Relaxed structures: Y4InAlN6

The amount of C in Y4InAlN6 was varied, by putting it in place of one N atom (site 3 of 6) in cells of 36 and 12 atoms. In each cell the atoms and the lattice relaxed.

C substituting for N (site 3 of 6) in Y4InAlN6 (P3m1), 5.56% C, relaxed in PBEsol (VASP):
{"group": "P31m", "cell": {"a": 5.827, "c": 16.013}, "sites": [["Al", "1a", 0, 0, 0.337], ["Al", "2b", "1/3", "2/3", 0.3357], ["C", "1a", 0, 0, 0.58], ["In", "3c", 0, 0.6677, 0.6584], ["N", "1a", 0, 0, 0.0934], ["N", "2b", "1/3", "2/3", 0.0933], ["N", "2b", "1/3", "2/3", 0.5746], ["N", "3c", 0, 0.3343, 0.2676], ["N", "3c", 0, 0.3371, 0.7446], ["N", "3c", 0, 0.6675, 0.9168], ["N", "3c", 0, 0.6676, 0.4034], ["Y", "1a", 0, 0, 0.8262], ["Y", "2b", "1/3", "2/3", 0.8263], ["Y", "3c", 0, 0.3335, 0.0037], ["Y", "3c", 0, 0.3363, 0.4923], ["Y", "3c", 0, 0.667, 0.181]]}

C substituting for N (site 3 of 6) in Y4InAlN6 (P3m1), 16.7% C, spin-polarized, relaxed in PBEsol (VASP):
12
Lattice="3.3628 0 0 -1.6814 -2.9123 0 0 0 -16.2172" pbc="T T T"
N 0 -1.942 -14.906
Y 1.681 -0.971 -13.437
N 0 0 -12.149
In 0 -1.942 -10.727
C 1.681 -0.971 -9.401
Y 0 0 -7.879
N 0 -1.942 -6.514
Al 1.681 -0.971 -5.385
N 0 0 -4.32
Y 0 -1.942 -2.899
N 1.681 -0.971 -1.518
Y 0 0 -0.061
